Relaxed structures: AlAs

Biaxial strain was applied to AlAs in the (111) plane. Positive strain is tensile. The atoms and the rest of the lattice relaxed, so that the only stress is the imposed one.

AlAs (F-43m), -1% biaxial strain in the (111) plane, relaxed in r2SCAN (VASP):
{"group": "R3m", "cell": {"a": 3.974, "c": 9.881}, "sites": [["Al", "3a", 0, 0, 0.9993], ["As", "3a", 0, 0, 0.7507]]}

AlAs (F-43m), -0.5% biaxial strain in the (111) plane, relaxed in r2SCAN (VASP):
{"group": "R3m", "cell": {"a": 3.994, "c": 9.856}, "sites": [["Al", "3a", 0, 0, 0.9996], ["As", "3a", 0, 0, 0.7504]]}

AlAs (F-43m), -0.5% biaxial strain in the (111) plane, relaxed in PBEsol (Quantum ESPRESSO):
{"group": "R3m", "cell": {"a": 3.996, "c": 9.864}, "sites": [["Al", "3a", 0, 0, 0.0004], ["As", "3a", 0, 0, 0.2496]]}

AlAs (F-43m), +0.5% biaxial strain in the (111) plane, relaxed in r2SCAN (VASP):
{"group": "R3m", "cell": {"a": 4.034, "c": 9.809}, "sites": [["Al", "3a", 0, 0, 0.0003], ["As", "3a", 0, 0, 0.7497]]}

AlAs (F-43m), +0.5% biaxial strain in the (111) plane, relaxed in PBEsol (Quantum ESPRESSO):
{"group": "R3m", "cell": {"a": 4.036, "c": 9.811}, "sites": [["Al", "3a", 0, 0, 0.0004], ["As", "3a", 0, 0, 0.7496]]}

AlAs (F-43m), +1% biaxial strain in the (111) plane, relaxed in r2SCAN (VASP):
{"group": "R3m", "cell": {"a": 4.054, "c": 9.785}, "sites": [["Al", "3a", 0, 0, 0.0007], ["As", "3a", 0, 0, 0.7493]]}

AlAs (F-43m), +1% biaxial strain in the (111) plane, other dimensions held, relaxed in r2SCAN (VASP):
{"group": "R3m", "cell": {"a": 4.054, "c": 9.832}, "sites": [["Al", "3a", 0, 0, 0.0005], ["As", "3a", 0, 0, 0.7495]]}

AlAs (F-43m), +1% biaxial strain in the (111) plane, other dimensions held, relaxed in PBEsol (Quantum ESPRESSO):
{"group": "R3m", "cell": {"a": 4.056, "c": 9.837}, "sites": [["Al", "3a", 0, 0, 0.0005], ["As", "3a", 0, 0, 0.7495]]}
